Relaxed structures: As4S5

In As4S5, every S atom was replaced by O, Se or Te. Each began in the structure of As4S5, and the atoms and the lattice relaxed within its symmetry.

As4O5 (P21/m), relaxed in HSE06+D3(BJ):
{"group": "P2_1/m", "cell": {"a": 6.349, "b": 7.221, "c": 7.124, "beta": 106.14}, "sites": [["As", "2e", 0.4247, 0.25, 0.6479], ["As", "2e", 0.4703, 0.25, 0.014], ["As", "4f", 0.0607, 0.0256, 0.77], ["O", "2e", 0.0625, 0.75, 0.2461], ["O", "4f", 0.2321, 0.061, 0.6119], ["O", "4f", 0.2752, 0.0626, 0.993]]}

As4Se5 (P21/m), relaxed in HSE06+D3(BJ):
{"group": "P2_1/m", "cell": {"a": 7.286, "b": 8.023, "c": 8.086, "beta": 101.53}, "sites": [["As", "2e", 0.0364, 0.75, 0.465], ["As", "2e", 0.3019, 0.25, 0.5198], ["As", "4f", 0.2437, 0.5073, 0.9028], ["Se", "2e", 0.2912, 0.25, 0.057], ["Se", "4f", 0.058, 0.5256, 0.2726], ["Se", "4f", 0.4219, 0.0165, 0.6883]]}

As4Te5 (P21/m), relaxed in rVV10:
{"group": "P2_1/m", "cell": {"a": 8.065, "b": 8.651, "c": 8.843, "beta": 101.35}, "sites": [["As", "2e", 0.023, 0.75, 0.4733], ["As", "2e", 0.2932, 0.25, 0.5172], ["As", "4f", 0.2449, 0.5192, 0.9062], ["Te", "2e", 0.304, 0.25, 0.0632], ["Te", "4f", 0.0606, 0.5203, 0.27], ["Te", "4f", 0.4214, 0.0023, 0.6818]]}

As4Te5 (P21/m), relaxed in HSE06+D3(BJ):
{"group": "P2_1/m", "cell": {"a": 7.729, "b": 8.365, "c": 8.485, "beta": 101.59}, "sites": [["As", "2e", 0.0272, 0.75, 0.4786], ["As", "2e", 0.2914, 0.25, 0.5129], ["As", "4f", 0.245, 0.5203, 0.9071], ["Te", "2e", 0.3012, 0.25, 0.0638], ["Te", "4f", 0.0636, 0.5219, 0.2724], ["Te", "4f", 0.4231, 0.0037, 0.681]]}

As4Se5 (P21/m), held on the lattice of As4S5, relaxed in rVV10:
{"group": "P2_1/m", "cell": {"a": 7.283, "b": 7.974, "c": 8.03, "beta": 100.78}, "sites": [["As", "2e", 0.0391, 0.75, 0.4674], ["As", "2e", 0.3077, 0.25, 0.5162], ["As", "4f", 0.2471, 0.5204, 0.9119], ["Se", "2e", 0.3014, 0.25, 0.0644], ["Se", "4f", 0.0626, 0.5196, 0.2647], ["Se", "4f", 0.4286, 0.0066, 0.6871]]}

As4Se5 (P21/m), held on the lattice of As4S5, relaxed in r2SCAN+D3(BJ):
{"group": "P2_1/m", "cell": {"a": 7.17, "b": 8.1, "c": 7.977, "beta": 101.17}, "sites": [["As", "2e", 0.0383, 0.75, 0.4683], ["As", "2e", 0.3063, 0.25, 0.5175], ["As", "4f", 0.2439, 0.5069, 0.9055], ["Se", "2e", 0.2923, 0.25, 0.0609], ["Se", "4f", 0.062, 0.5275, 0.2721], ["Se", "4f", 0.4262, 0.0175, 0.6875]]}

As4Se5 (P21/m), held on the lattice of As4S5, relaxed in HSE06+D3(BJ):
{"group": "P2_1/m", "cell": {"a": 7.018, "b": 7.909, "c": 7.811, "beta": 101.51}, "sites": [["As", "2e", 0.041, 0.75, 0.4755], ["As", "2e", 0.3084, 0.25, 0.5152], ["As", "4f", 0.243, 0.5132, 0.9087], ["Se", "2e", 0.2919, 0.25, 0.0637], ["Se", "4f", 0.0673, 0.5259, 0.2737], ["Se", "4f", 0.4297, 0.0132, 0.6895]]}
